Relaxed structures: SiO2

Films of SiO2 with (001) faces were cut to different thicknesses. Each has the bulk's composition, and bare surfaces. The in-plane lattice was held at the bulk's, and all atoms relaxed.

The (001) surface of SiO2 (P41212), 5.3 Å film, relaxed in PBEsol (GPAW):
9
Lattice="5.0134 0 0 0 5.0134 0 0 0 17.5496" pbc="T T F"
O 3.289 1.342 6.708
Si 1.953 1.645 7.392
O 1.271 3.116 7.523
O 1.051 0.64 8.283
Si 0.904 4.109 8.775
O 4.373 3.962 9.267
O 1.898 3.742 10.027
Si 3.369 3.06 10.158
O 3.672 1.724 10.842

The (001) surface of SiO2 (P41212), 7.0 Å film, relaxed in PBEsol (GPAW):
12
Lattice="5.0134 0 0 0 5.0134 0 0 0 19.3087" pbc="T T F"
O 3.148 1.095 6.603
Si 1.885 1.514 7.357
O 1.318 3.024 7.545
O 0.947 0.558 8.285
Si 0.876 4.009 8.771
O 4.359 3.724 9.245
O 1.852 3.796 10.064
Si 3.383 3.511 10.538
O 3.454 1.949 11.023
O 3.825 4.496 11.763
Si 4.392 0.993 11.951
O 0.641 1.412 12.706

The (001) surface of SiO2 (P41212), 8.8 Å film, relaxed in PBEsol (GPAW):
15
Lattice="5.0134 0 0 0 5.0134 0 0 0 21.0677" pbc="T T F"
O 3.247 1.122 6.598
Si 1.974 1.494 7.359
O 1.341 2.981 7.533
O 1.095 0.514 8.314
Si 0.945 3.966 8.775
O 4.417 3.759 9.253
O 1.907 3.652 10.063
Si 3.458 3.458 10.534
O 3.652 1.907 11.005
O 3.759 4.417 11.814
Si 3.966 0.945 12.293
O 0.514 1.095 12.754
O 2.981 1.341 13.534
Si 1.494 1.974 13.709
O 1.122 3.247 14.47
